Crystal record: Co2Zr2TiGe4 (Cm)

This crystal was modelled from Co2Hf3Ge4 (C2/m) by replacing Hf by Ti, then replacing 66.7% of the Ti by Zr in an ordered pattern.

Method
Structure relaxed by r2SCAN in our DFT code. Also run on that structure: the hybrid HSE06 (our DFT code). Relaxed separately: PBEsol (our DFT code) and the machine-learned potential PET-OMat-S.

Computing times, on virtual CPUs of a shared AMD EPYC server
Method | k-points | One run
r2SCAN (our DFT code) | 9×9×5 | 3.9 min on 1 CPU
r2SCAN (VASP) | 9×9×5 | not given
PBEsol (our DFT code) | 9×9×5 | 2.1 min on 1 CPU
r2SCAN+rVV10 (our DFT code) | 9×9×5 | 3.6 min on 4 CPUs
HSE06 (our DFT code) | 9×9×5 | 3.8 min on 8 CPUs
PET-OMat-S | n/a | under 1 s on 1 CPU
One run is the wall time to compute the 9-atom cell from scratch, at fixed geometry with those k-points, plus any analysis of its bands, orbitals and charges, which differs between methods.

The properties listed below are for a state with no moment on Co. HSE06 tends to make a metal's bands too wide and its moments too large, so a GGA is often nearer to measurement. The density of states is a broadened average over interpolated bands, and can be 20% or more from the value at the Fermi level itself.

Structure
The crystal is monoclinic (Cm). Its primitive cell in extended XYZ format, in Å:
9
Lattice="5.0546 -1.9646 -0.007 5.0546 1.9646 -0.007 -2.589 0 7.1168" pbc="T T T"
Co 1.515 0 4.504
Co 6.058 0 2.684
Ge -0.157 0 2.837
Ge 7.772 0 4.316
Ge 0.49 0 6.525
Ge 6.899 0 0.496
Zr 7.465 0 7.072
Zr 2.974 0 2.205
Ti 4.584 0 4.875

Properties
Formation energy (eV/atom): r2SCAN gives −0.566, PBEsol gives −0.668, PET-OMat-S gives −0.590
Volume per atom (Å³): r2SCAN gives 15.70, PBEsol gives 15.40, PET-OMat-S gives 15.98
Bulk modulus (GPa): PET-OMat-S gives 137
Density of states within 0.4 eV of E_F (states/eV per atom): r2SCAN gives 0.60, HSE06 gives 0.42, PBEsol gives 0.64

It has no band gap in r2SCAN, and the states at the Fermi level are mainly Co d and Ti d. It has none in HSE06 either.

Stability
At 0 K, PET-OMat-S finds no imaginary vibration in a supercell of 72 atoms. Its r2SCAN energy of mixing from Co2Ti3Ge4 and Co2Zr3Ge4 in the C2/m structure is −9 meV/atom.